Relaxed structures: Cs2AgRhF6

In Cs2AgRhF6, every Ag atom was replaced by Na, Cu, Au or Tl. Each began in the structure of Cs2AgRhF6, and the atoms and the lattice relaxed within its symmetry.

Cs2AgRhF6 (Fm-3m), relaxed in PBEsol (GPAW):
{"group": "Fm-3m", "cell": {"a": 8.791}, "sites": [["Ag", "4a", 0, 0, 0], ["Cs", "8c", 0.25, 0.25, 0.25], ["F", "24e", 0, 0, 0.2709], ["Rh", "4b", 0, 0, 0.5]]}

Cs2AgRhF6 (Fm-3m), relaxed in LDA+U (VASP):
{"group": "Fm-3m", "cell": {"a": 8.59}, "sites": [["Ag", "4a", 0, 0, 0], ["Cs", "8c", 0.25, 0.25, 0.25], ["F", "24e", 0, 0, 0.2693], ["Rh", "4b", 0, 0, 0.5]]}

Cs2AgRhF6 (Fm-3m), relaxed in LAK (VASP):
{"group": "Fm-3m", "cell": {"a": 8.902}, "sites": [["Ag", "4a", 0, 0, 0], ["Cs", "8c", 0.25, 0.25, 0.25], ["F", "24e", 0, 0, 0.2719], ["Rh", "4b", 0, 0, 0.5]]}

Cs2AgRhF6 (Fm-3m), relaxed in WC (SIESTA):
{"group": "Fm-3m", "cell": {"a": 8.72}, "sites": [["Ag", "4a", 0, 0, 0], ["Cs", "8c", 0.25, 0.25, 0.25], ["F", "24e", 0, 0, 0.27], ["Rh", "4b", 0, 0, 0.5]]}

Cs2NaRhF6 (Fm-3m), relaxed in HSE06 (VASP):
{"group": "Fm-3m", "cell": {"a": 8.798}, "sites": [["Cs", "8c", 0.25, 0.25, 0.25], ["F", "24e", 0, 0, 0.2733], ["Na", "4a", 0, 0, 0], ["Rh", "4b", 0, 0, 0.5]]}

Cs2NaRhF6 (Fm-3m), relaxed in PBEsol (GPAW):
{"group": "Fm-3m", "cell": {"a": 8.71}, "sites": [["Cs", "8c", 0.25, 0.25, 0.25], ["F", "24e", 0, 0, 0.2698], ["Na", "4a", 0, 0, 0], ["Rh", "4b", 0, 0, 0.5]]}

Cs2NaRhF6 (Fm-3m), relaxed in LDA+U (VASP):
{"group": "Fm-3m", "cell": {"a": 8.487}, "sites": [["Cs", "8c", 0.25, 0.25, 0.25], ["F", "24e", 0, 0, 0.2676], ["Na", "4a", 0, 0, 0], ["Rh", "4b", 0, 0, 0.5]]}

Cs2NaRhF6 (Fm-3m), relaxed in WC (SIESTA):
{"group": "Fm-3m", "cell": {"a": 8.638}, "sites": [["Cs", "8c", 0.25, 0.25, 0.25], ["F", "24e", 0, 0, 0.2688], ["Na", "4a", 0, 0, 0], ["Rh", "4b", 0, 0, 0.5]]}

Cs2CuRhF6 (Fm-3m), unstable to distortion according to a learned potential, relaxed in PBEsol (GPAW):
{"group": "Fm-3m", "cell": {"a": 8.483}, "sites": [["Cs", "8c", 0.25, 0.25, 0.25], ["Cu", "4a", 0, 0, 0], ["F", "24e", 0, 0, 0.2561], ["Rh", "4b", 0, 0, 0.5]]}

Cs2CuRhF6 (Fm-3m), unstable to distortion according to a learned potential, relaxed in r2SCAN (VASP):
{"group": "Fm-3m", "cell": {"a": 8.53}, "sites": [["Cs", "8c", 0.25, 0.25, 0.25], ["Cu", "4a", 0, 0, 0], ["F", "24e", 0, 0, 0.258], ["Rh", "4b", 0, 0, 0.5]]}

Cs2CuRhF6 (Fm-3m), unstable to distortion according to a learned potential, relaxed in LDA+U (VASP):
{"group": "Fm-3m", "cell": {"a": 8.314}, "sites": [["Cs", "8c", 0.25, 0.25, 0.25], ["Cu", "4a", 0, 0, 0], ["F", "24e", 0, 0, 0.2577], ["Rh", "4b", 0, 0, 0.5]]}

Cs2CuRhF6 (Fm-3m), unstable to distortion according to a learned potential, relaxed in LAK (VASP):
{"group": "Fm-3m", "cell": {"a": 8.598}, "sites": [["Cs", "8c", 0.25, 0.25, 0.25], ["Cu", "4a", 0, 0, 0], ["F", "24e", 0, 0, 0.2568], ["Rh", "4b", 0, 0, 0.5]]}

Cs2CuRhF6 (Fm-3m), unstable to distortion according to a learned potential, relaxed in WC (SIESTA):
{"group": "Fm-3m", "cell": {"a": 8.422}, "sites": [["Cs", "8c", 0.25, 0.25, 0.25], ["Cu", "4a", 0, 0, 0], ["F", "24e", 0, 0, 0.256], ["Rh", "4b", 0, 0, 0.5]]}

Cs2AuRhF6 (Fm-3m), unstable to distortion according to a learned potential, relaxed in HSE06 (VASP):
{"group": "Fm-3m", "cell": {"a": 8.985}, "sites": [["Au", "4a", 0, 0, 0], ["Cs", "8c", 0.25, 0.25, 0.25], ["F", "24e", 0, 0, 0.2779], ["Rh", "4b", 0, 0, 0.5]]}

Cs2AuRhF6 (Fm-3m), unstable to distortion according to a learned potential, relaxed in PBEsol (GPAW):
{"group": "Fm-3m", "cell": {"a": 8.843}, "sites": [["Au", "4a", 0, 0, 0], ["Cs", "8c", 0.25, 0.25, 0.25], ["F", "24e", 0, 0, 0.2713], ["Rh", "4b", 0, 0, 0.5]]}

Cs2AuRhF6 (Fm-3m), unstable to distortion according to a learned potential, relaxed in r2SCAN (VASP):
{"group": "Fm-3m", "cell": {"a": 8.891}, "sites": [["Au", "4a", 0, 0, 0], ["Cs", "8c", 0.25, 0.25, 0.25], ["F", "24e", 0, 0, 0.2734], ["Rh", "4b", 0, 0, 0.5]]}

Cs2AuRhF6 (Fm-3m), unstable to distortion according to a learned potential, relaxed in LDA+U (VASP):
{"group": "Fm-3m", "cell": {"a": 8.644}, "sites": [["Au", "4a", 0, 0, 0], ["Cs", "8c", 0.25, 0.25, 0.25], ["F", "24e", 0, 0, 0.2697], ["Rh", "4b", 0, 0, 0.5]]}

Cs2AuRhF6 (Fm-3m), unstable to distortion according to a learned potential, relaxed in WC (SIESTA):
{"group": "Fm-3m", "cell": {"a": 8.775}, "sites": [["Au", "4a", 0, 0, 0], ["Cs", "8c", 0.25, 0.25, 0.25], ["F", "24e", 0, 0, 0.2706], ["Rh", "4b", 0, 0, 0.5]]}

Cs2TlRhF6 (Fm-3m), relaxed in HSE06 (VASP):
{"group": "Fm-3m", "cell": {"a": 9.312}, "sites": [["Cs", "8c", 0.25, 0.25, 0.25], ["F", "24e", 0, 0, 0.2866], ["Rh", "4b", 0, 0, 0.5], ["Tl", "4a", 0, 0, 0]]}

Cs2TlRhF6 (Fm-3m), relaxed in PBEsol (GPAW):
{"group": "Fm-3m", "cell": {"a": 9.17}, "sites": [["Cs", "8c", 0.25, 0.25, 0.25], ["F", "24e", 0, 0, 0.2818], ["Rh", "4b", 0, 0, 0.5], ["Tl", "4a", 0, 0, 0]]}

Cs2TlRhF6 (Fm-3m), relaxed in r2SCAN (VASP):
{"group": "Fm-3m", "cell": {"a": 9.221}, "sites": [["Cs", "8c", 0.25, 0.25, 0.25], ["F", "24e", 0, 0, 0.2835], ["Rh", "4b", 0, 0, 0.5], ["Tl", "4a", 0, 0, 0]]}

Cs2TlRhF6 (Fm-3m), relaxed in LDA+U (VASP):
{"group": "Fm-3m", "cell": {"a": 8.964}, "sites": [["Cs", "8c", 0.25, 0.25, 0.25], ["F", "24e", 0, 0, 0.2807], ["Rh", "4b", 0, 0, 0.5], ["Tl", "4a", 0, 0, 0]]}

Cs2TlRhF6 (Fm-3m), relaxed in WC (SIESTA):
{"group": "Fm-3m", "cell": {"a": 9.103}, "sites": [["Cs", "8c", 0.25, 0.25, 0.25], ["F", "24e", 0, 0, 0.2812], ["Rh", "4b", 0, 0, 0.5], ["Tl", "4a", 0, 0, 0]]}

Cs2AuRhF6 (Fm-3m), held on the lattice of Cs2AgRhF6, relaxed in HSE06 (VASP):
{"group": "Fm-3m", "cell": {"a": 8.94}, "sites": [["Au", "4a", 0, 0, 0], ["Cs", "8c", 0.25, 0.25, 0.25], ["F", "24e", 0, 0, 0.2772], ["Rh", "4b", 0, 0, 0.5]]}

Cs2AuRhF6 (Fm-3m), held on the lattice of Cs2AgRhF6, relaxed in PBEsol (GPAW):
{"group": "Fm-3m", "cell": {"a": 8.791}, "sites": [["Au", "4a", 0, 0, 0], ["Cs", "8c", 0.25, 0.25, 0.25], ["F", "24e", 0, 0, 0.2704], ["Rh", "4b", 0, 0, 0.5]]}

Cs2AuRhF6 (Fm-3m), held on the lattice of Cs2AgRhF6, relaxed in r2SCAN (VASP):
{"group": "Fm-3m", "cell": {"a": 8.842}, "sites": [["Au", "4a", 0, 0, 0], ["Cs", "8c", 0.25, 0.25, 0.25], ["F", "24e", 0, 0, 0.2725], ["Rh", "4b", 0, 0, 0.5]]}

Cs2AuRhF6 (Fm-3m), held on the lattice of Cs2AgRhF6, relaxed in LDA+U (VASP):
{"group": "Fm-3m", "cell": {"a": 8.59}, "sites": [["Au", "4a", 0, 0, 0], ["Cs", "8c", 0.25, 0.25, 0.25], ["F", "24e", 0, 0, 0.2688], ["Rh", "4b", 0, 0, 0.5]]}

Cs2AuRhF6 (Fm-3m), held on the lattice of Cs2AgRhF6, relaxed in WC (SIESTA):
{"group": "Fm-3m", "cell": {"a": 8.72}, "sites": [["Au", "4a", 0, 0, 0], ["Cs", "8c", 0.25, 0.25, 0.25], ["F", "24e", 0, 0, 0.2697], ["Rh", "4b", 0, 0, 0.5]]}
